Crystal record: InGa2Al3As2P4 (P1)

InGa2Al3As2P4 was built from GaAlP2 (R3m; itself made from AlP by substitution) by replacing 33.3% of the Ga by In in an ordered pattern, then replacing 33.3% of the P by As in an ordered pattern.

Structure relaxed by PBEsol in our DFT code. Also run on that structure: the hybrid HSE06@PBE (GPAW). Relaxed separately: the machine-learned potential MACE-MPA-0+D3(BJ).

Computing times, on virtual CPUs of a shared Intel Xeon (Granite Rapids) server
Method | k-points | One run
PBEsol (our DFT code) | 5×5×4 | 4.2 min on 1 CPU
r2SCAN (our DFT code) | 5×5×4 | 2.8 min on 1 CPU
HSE06@PBE (GPAW) | 3×3×3 | not given
MACE-MPA-0+D3(BJ) | n/a | under 1 s on 1 CPU
One run is the wall time to compute the 12-atom cell from scratch, at fixed geometry with those k-points, plus any analysis of its bands, orbitals and charges, which differs between methods.

The HSE06@PBE k-mesh misses a band edge, which was reached by a step of 0.24 eV along the PBEsol bands. The formation energy's elemental references include orthorhombic P.

Property | PBEsol | HSE06@PBE | MACE-MPA-0+D3(BJ)
Band gap (eV) | 1.29 | 2.06 | n/a
Formation energy (eV/atom) | −0.415 | n/a | −0.410
Volume per atom (Å³) | 21.84 | n/a | 21.87
Bulk modulus (GPa) | n/a | n/a | 88

In PBEsol the gap is indirect; the valence edge is mainly P p and As p.

At 0 K, MACE-MPA-0+D3(BJ) finds no imaginary vibration at the zone centre. Its PBEsol energy of mixing from InGa2Al3P6 and InGa2Al3As6 in the Cm structure is +4 meV/atom.

The crystal is triclinic (P1). Its primitive cell in extended XYZ format, in Å:
12
Lattice="-5.9415 3.4292 0.0006 0.0042 -6.851 0.0053 1.9755 1.1356 6.44" pbc="T T T"
Al -3.948 4.472 6.43
Al -2.048 -3.363 0.053
Al -1.949 1.162 6.426
As -0.011 -2.147 4.055
As -0.01 -4.586 0.67
P -2.08 1.091 4.062
P -3.836 -2.368 4.06
P -1.994 -1.111 0.822
P -3.954 2.271 0.819
In 0.017 -4.623 3.259
Ga -2.031 -1.101 3.207
Ga -3.909 2.298 3.2